Relaxed structures: GaAl3O6

In GaAl3O6, one Al atom in 12 (site 3 of 3) was replaced by Sn or Hg. All runs used one cell of 40 atoms, in which the atoms and the lattice relaxed.

Sn substituting for Al (site 3 of 3) in GaAl3O6 (R3), 1 in 12, relaxed in PBE (VASP):
{"group": "R3", "cell": {"a": 9.899, "c": 13.382}, "sites": [["Al", "3a", 0, 0, 0.1486], ["Al", "3a", 0, 0, 0.3532], ["Al", "9b", 0.165, 0.3349, 0.4778], ["Al", "9b", 0.1661, 0.3343, 0.9836], ["Al", "9b", 0.1711, 0.8285, 0.6856], ["Ga", "3a", 0, 0, 0.8614], ["Ga", "9b", 0.0081, 0.5069, 0.8569], ["O", "9b", 0.0002, 0.3442, 0.7445], ["O", "9b", 0.0042, 0.8372, 0.7528], ["O", "9b", 0.0144, 0.8388, 0.082], ["O", "9b", 0.0202, 0.6806, 0.5867], ["O", "9b", 0.0223, 0.2053, 0.5782], ["O", "9b", 0.1526, 0.0104, 0.2507], ["O", "9b", 0.1622, 0.4853, 0.585], ["O", "9b", 0.1654, 0.6766, 0.082], ["Sn", "3a", 0, 0, 0.6395]]}

Hg substituting for Al (site 3 of 3) in GaAl3O6 (R3), 1 in 12, spin-polarized, relaxed in PBE (VASP):
{"group": "R3", "cell": {"a": 9.893, "c": 13.393}, "sites": [["Al", "3a", 0, 0, 0.1483], ["Al", "3a", 0, 0, 0.3531], ["Al", "9b", 0.0001, 0.4986, 0.6502], ["Al", "9b", 0.164, 0.3341, 0.4772], ["Al", "9b", 0.1698, 0.8291, 0.6853], ["Ga", "3a", 0, 0, 0.8558], ["Ga", "9b", 0.0086, 0.5075, 0.8566], ["Hg", "3a", 0, 0, 0.6346], ["O", "9b", 0.0005, 0.3442, 0.744], ["O", "9b", 0.0059, 0.8342, 0.7564], ["O", "9b", 0.0145, 0.8386, 0.0822], ["O", "9b", 0.0186, 0.6804, 0.5878], ["O", "9b", 0.0228, 0.2115, 0.5775], ["O", "9b", 0.1527, 0.0105, 0.2508], ["O", "9b", 0.1636, 0.4867, 0.5851], ["O", "9b", 0.1665, 0.6772, 0.0829]]}
